Relaxed structures: Cd4ZnSTe4

In Cd4ZnSTe4, one Te atom in 16 (site 1 of 4) was replaced by P, Se or Sb. All runs used one cell of 40 atoms, in which the atoms and the lattice relaxed.

P substituting for Te (site 1 of 4) in Cd4ZnSTe4 (R3m), 1 in 16, spin-polarized, relaxed in r2SCAN:
{"group": "R3m", "cell": {"a": 8.865, "c": 54.955}, "sites": [["Cd", "3a", 0, 0, 0.2043], ["Cd", "3a", 0, 0, 0.4018], ["Cd", "3a", 0, 0, 0.5947], ["Cd", "3a", 0, 0, 0.9912], ["Cd", "9b", 0.0322, 0.5161, 0.5953], ["Cd", "9b", 0.1673, 0.3345, 0.5363], ["Cd", "9b", 0.1675, 0.335, 0.7344], ["Cd", "9b", 0.1683, 0.3365, 0.3306], ["P", "3a", 0, 0, 0.946], ["S", "3a", 0, 0, 0.5483], ["S", "9b", 0.0014, 0.5007, 0.5488], ["Te", "3a", 0, 0, 0.152], ["Te", "3a", 0, 0, 0.3508], ["Te", "3a", 0, 0, 0.7543], ["Te", "9b", 0.0009, 0.5004, 0.7551], ["Te", "9b", 0.0063, 0.5032, 0.9464], ["Te", "9b", 0.1669, 0.3338, 0.4844], ["Te", "9b", 0.1713, 0.3427, 0.6833], ["Zn", "3a", 0, 0, 0.8027], ["Zn", "9b", 0.0014, 0.5007, 0.8034]]}

P substituting for Te (site 1 of 4) in Cd4ZnSTe4 (R3m), 1 in 16, spin-polarized, relaxed in PBEsol:
{"group": "R3m", "cell": {"a": 8.778, "c": 54.424}, "sites": [["Cd", "3a", 0, 0, 0.0089], ["Cd", "3a", 0, 0, 0.4052], ["Cd", "3a", 0, 0, 0.5983], ["Cd", "3a", 0, 0, 0.7957], ["Cd", "9b", 0.0011, 0.5006, 0.7969], ["Cd", "9b", 0.0018, 0.5009, 0.599], ["Cd", "9b", 0.0036, 0.5018, 0.0027], ["Cd", "9b", 0.1825, 0.365, 0.7381], ["P", "3a", 0, 0, 0.0541], ["S", "3a", 0, 0, 0.4517], ["S", "9b", 0.1673, 0.3345, 0.7846], ["Te", "3a", 0, 0, 0.2458], ["Te", "3a", 0, 0, 0.6493], ["Te", "3a", 0, 0, 0.8479], ["Te", "9b", 0.0005, 0.5002, 0.8488], ["Te", "9b", 0.0101, 0.5051, 0.6501], ["Te", "9b", 0.167, 0.3341, 0.5782], ["Te", "9b", 0.1701, 0.3402, 0.3869], ["Zn", "3a", 0, 0, 0.1973], ["Zn", "9b", 0.1673, 0.3346, 0.5299]]}

Se substituting for Te (site 1 of 4) in Cd4ZnSTe4 (R3m), 1 in 16, relaxed in r2SCAN:
{"group": "R3m", "cell": {"a": 8.921, "c": 54.817}, "sites": [["Cd", "3a", 0, 0, 0.2037], ["Cd", "3a", 0, 0, 0.4023], ["Cd", "3a", 0, 0, 0.5939], ["Cd", "3a", 0, 0, 0.9943], ["Cd", "9b", 0.0115, 0.5058, 0.5949], ["Cd", "9b", 0.1671, 0.3341, 0.5359], ["Cd", "9b", 0.1672, 0.3343, 0.3314], ["Cd", "9b", 0.1677, 0.3354, 0.7348], ["S", "3a", 0, 0, 0.5476], ["S", "9b", 0.0022, 0.5011, 0.5485], ["Se", "3a", 0, 0, 0.9458], ["Te", "3a", 0, 0, 0.1517], ["Te", "3a", 0, 0, 0.3509], ["Te", "3a", 0, 0, 0.754], ["Te", "9b", 0.0008, 0.5004, 0.9467], ["Te", "9b", 0.0009, 0.5004, 0.7549], ["Te", "9b", 0.167, 0.3341, 0.4841], ["Te", "9b", 0.1695, 0.339, 0.6833], ["Zn", "3a", 0, 0, 0.8023], ["Zn", "9b", 0.0009, 0.5005, 0.8032]]}

Se substituting for Te (site 1 of 4) in Cd4ZnSTe4 (R3m), 1 in 16, relaxed in PBEsol:
{"group": "R3m", "cell": {"a": 8.837, "c": 54.276}, "sites": [["Cd", "3a", 0, 0, 0.0058], ["Cd", "3a", 0, 0, 0.4061], ["Cd", "3a", 0, 0, 0.5978], ["Cd", "3a", 0, 0, 0.7963], ["Cd", "9b", 0.0008, 0.5004, 0.7973], ["Cd", "9b", 0.0012, 0.5006, 0.0019], ["Cd", "9b", 0.0022, 0.5011, 0.5986], ["Cd", "9b", 0.1722, 0.3444, 0.7384], ["S", "3a", 0, 0, 0.4524], ["S", "9b", 0.1677, 0.3354, 0.7849], ["Se", "3a", 0, 0, 0.0543], ["Te", "3a", 0, 0, 0.2461], ["Te", "3a", 0, 0, 0.6491], ["Te", "3a", 0, 0, 0.8483], ["Te", "9b", 0.0008, 0.5004, 0.8492], ["Te", "9b", 0.0061, 0.503, 0.65], ["Te", "9b", 0.167, 0.3341, 0.3865], ["Te", "9b", 0.1671, 0.3341, 0.5784], ["Zn", "3a", 0, 0, 0.1976], ["Zn", "9b", 0.1671, 0.3342, 0.5301]]}

Sb substituting for Te (site 1 of 4) in Cd4ZnSTe4 (R3m), 1 in 16, spin-polarized, relaxed in r2SCAN:
{"group": "R3m", "cell": {"a": 8.912, "c": 55.327}, "sites": [["Cd", "3a", 0, 0, 0.0027], ["Cd", "3a", 0, 0, 0.4057], ["Cd", "3a", 0, 0, 0.5984], ["Cd", "3a", 0, 0, 0.7981], ["Cd", "9b", 0.0018, 0.5009, 0.0021], ["Cd", "9b", 0.167, 0.334, 0.131], ["Cd", "9b", 0.1671, 0.3343, 0.9311], ["Cd", "9b", 0.1711, 0.3423, 0.7401], ["S", "3a", 0, 0, 0.4518], ["S", "9b", 0.0013, 0.5006, 0.4526], ["Sb", "3a", 0, 0, 0.0523], ["Te", "3a", 0, 0, 0.2446], ["Te", "3a", 0, 0, 0.6493], ["Te", "3a", 0, 0, 0.8495], ["Te", "9b", 0.0005, 0.5003, 0.6487], ["Te", "9b", 0.0007, 0.5004, 0.2451], ["Te", "9b", 0.1669, 0.3339, 0.1824], ["Te", "9b", 0.168, 0.3361, 0.3866], ["Zn", "3a", 0, 0, 0.1968], ["Zn", "9b", 0.0003, 0.5002, 0.1972]]}

Sb substituting for Te (site 1 of 4) in Cd4ZnSTe4 (R3m), 1 in 16, spin-polarized, relaxed in PBEsol:
{"group": "R3m", "cell": {"a": 8.825, "c": 54.788}, "sites": [["Cd", "3a", 0, 0, 0.0026], ["Cd", "3a", 0, 0, 0.4056], ["Cd", "3a", 0, 0, 0.5985], ["Cd", "3a", 0, 0, 0.798], ["Cd", "9b", 0.0018, 0.5009, 0.0022], ["Cd", "9b", 0.1671, 0.3342, 0.1309], ["Cd", "9b", 0.1672, 0.3344, 0.9312], ["Cd", "9b", 0.1712, 0.3424, 0.7401], ["S", "3a", 0, 0, 0.4517], ["S", "9b", 0.0013, 0.5007, 0.4527], ["Sb", "3a", 0, 0, 0.0522], ["Te", "3a", 0, 0, 0.2446], ["Te", "3a", 0, 0, 0.6494], ["Te", "3a", 0, 0, 0.8495], ["Te", "9b", 0.0004, 0.5002, 0.6487], ["Te", "9b", 0.0007, 0.5004, 0.2451], ["Te", "9b", 0.167, 0.334, 0.1824], ["Te", "9b", 0.1683, 0.3365, 0.3865], ["Zn", "3a", 0, 0, 0.1967], ["Zn", "9b", 0.0004, 0.5002, 0.1972]]}
